Relaxed structures: Cu2Cd

A uniaxial stress strained Cu2Cd along [11-20]. Positive strain is tensile. The atoms and the rest of the lattice relaxed, so that the only stress is the imposed one.

Cu2Cd (P63/mmc), relaxed in PBEsol (VASP):
{"group": "P6_3/mmc", "cell": {"a": 4.969, "c": 15.857}, "sites": [["Cd", "4e", 0, 0, 0.0941], ["Cd", "4f", "1/3", "2/3", 0.6559], ["Cu", "4f", "1/3", "2/3", 0.1255], ["Cu", "6g", 0, 0.5, 0], ["Cu", "6h", 0.1642, 0.3285, 0.25]]}

Cu2Cd (P63/mmc), -2% uniaxial strain along [11-20], relaxed in PBEsol (VASP):
{"group": "Cmcm", "cell": {"a": 4.871, "b": 8.677, "c": 15.971}, "sites": [["Cd", "8f", 0, 0.0004, 0.0941], ["Cd", "8f", 0, 0.3314, 0.6559], ["Cu", "4b", 0, 0.5, 0], ["Cu", "4c", 0, 0.1664, 0.25], ["Cu", "8d", 0.25, 0.25, 0], ["Cu", "8f", 0, 0.3344, 0.1255], ["Cu", "8g", 0.2471, 0.0798, 0.75]]}

Cu2Cd (P63/mmc), -1% uniaxial strain along [11-20], relaxed in PBEsol (VASP):
{"group": "Cmcm", "cell": {"a": 4.921, "b": 8.645, "c": 15.907}, "sites": [["Cd", "8f", 0, 0.0002, 0.0941], ["Cd", "8f", 0, 0.3323, 0.6559], ["Cu", "4b", 0, 0.5, 0], ["Cu", "4c", 0, 0.1654, 0.25], ["Cu", "8d", 0.25, 0.25, 0], ["Cu", "8f", 0, 0.3339, 0.1255], ["Cu", "8g", 0.2467, 0.0809, 0.75]]}

Cu2Cd (P63/mmc), +1% uniaxial strain along [11-20], relaxed in PBEsol (VASP):
{"group": "Cmcm", "cell": {"a": 5.02, "b": 8.566, "c": 15.819}, "sites": [["Cd", "8f", 0, 0.0003, 0.0942], ["Cd", "8f", 0, 0.3345, 0.1558], ["Cu", "4b", 0, 0.5, 0], ["Cu", "4c", 0, 0.1629, 0.75], ["Cu", "8d", 0.25, 0.25, 0], ["Cu", "8f", 0, 0.3327, 0.6255], ["Cu", "8g", 0.246, 0.0836, 0.25]]}

Cu2Cd (P63/mmc), +2% uniaxial strain along [11-20], relaxed in PBEsol (VASP):
{"group": "Cmcm", "cell": {"a": 5.07, "b": 8.529, "c": 15.791}, "sites": [["Cd", "8f", 0, 0.0008, 0.0942], ["Cd", "8f", 0, 0.3358, 0.1557], ["Cu", "4b", 0, 0.5, 0], ["Cu", "4c", 0, 0.1616, 0.75], ["Cu", "8d", 0.25, 0.25, 0], ["Cu", "8f", 0, 0.332, 0.6255], ["Cu", "8g", 0.2456, 0.0852, 0.25]]}

Cu2Cd (P63/mmc), +2% uniaxial strain along [11-20], other dimensions held, relaxed in PBEsol (VASP):
{"group": "Cmcm", "cell": {"a": 5.07, "b": 8.609, "c": 15.86}, "sites": [["Cd", "8f", 0, 0.0006, 0.0943], ["Cd", "8f", 0, 0.3351, 0.1557], ["Cu", "4b", 0, 0.5, 0], ["Cu", "4c", 0, 0.1624, 0.75], ["Cu", "8d", 0.25, 0.25, 0], ["Cu", "8f", 0, 0.3323, 0.6255], ["Cu", "8g", 0.2459, 0.0844, 0.25]]}
